RbSeS2 (P1)

The starting structure is a calculated one from the Alexandria database (agm005648491).

Our DFT code relaxed the cell in PBEsol, with our DFT code's soft PAW datasets, plane waves to 420 eV, Gaussian smearing of 0.02 eV. That geometry also served for the hybrid HSE06 (VASP). A copy was also relaxed with r2SCAN (our DFT code).

Computing times, on virtual CPUs of a shared Intel Xeon server
Method | k-points | One run
PBEsol (our DFT code) | 4×4×4 | 1.9 min on 1 CPU
r2SCAN (our DFT code) | 4×4×4 | 61 s on 1 CPU
MGGAC (VASP) | 4×4×4 | not given
DD-PBE0 (VASP) | 3×2×2 | not given
HSE06 (VASP) | 3×3×3 | not given
One run is the wall time to compute the 8-atom cell from scratch, at fixed geometry with those k-points, plus any analysis of its bands, orbitals and charges, which differs between methods. One run of DD-PBE0 (VASP) leaves out the run for its permittivity. Semilocal runs correct the energies, forces and stresses of HSE06 (VASP) for a coarse k-mesh, and a single run's time leaves them out.

The formation energy's elemental references include the S8 molecule. The HSE06 k-mesh is coarse, which can put its gap about 0.05 eV off.

The crystal is triclinic (P1). Its primitive cell in POSCAR format:
RbSeS2
1.0
6.0052 -0.0596 -0.0086
2.4409 5.8192 0.0115
1.8967 -0.3394 6.6164
S Se Rb
4 2 2
Direct
0.1184 0.47 0.1294
0.2105 0.297 0.3821
0.5165 0.0233 0.7243
0.64 0.7504 0.8961
0.4819 0.3674 0.8549
0.9023 0.1547 0.516
0.9896 0.0174 0.009
0.4645 0.6805 0.4008

Band gap (eV): PBEsol gives 1.14, HSE06 gives 2.05, r2SCAN gives 1.38
Formation energy (eV/atom): PBEsol gives −0.515, r2SCAN gives −0.598
Volume per atom (Å³): PBEsol gives 29.04, r2SCAN gives 31.80
Mean static permittivity: PBEsol gives 15.2, r2SCAN gives 8.9
Bulk modulus (GPa): PBEsol gives 14, r2SCAN gives 8
Harmonic-mean electron mass (m_e): PBEsol gives 0.786, HSE06 gives 0.805, r2SCAN gives 0.732

In PBEsol the gap is indirect; the valence edge is mainly S p and Se p; the conduction edge is mainly S p and Se p. Local-orbital LDA in the program SIESTA has no result, as its relaxation didn't settle in 14 steps. The hybrid HSE06 in our DFT code has no result, as its relaxation didn't settle in 14 steps.

At 0 K, PBEsol finds no imaginary vibration at the zone centre.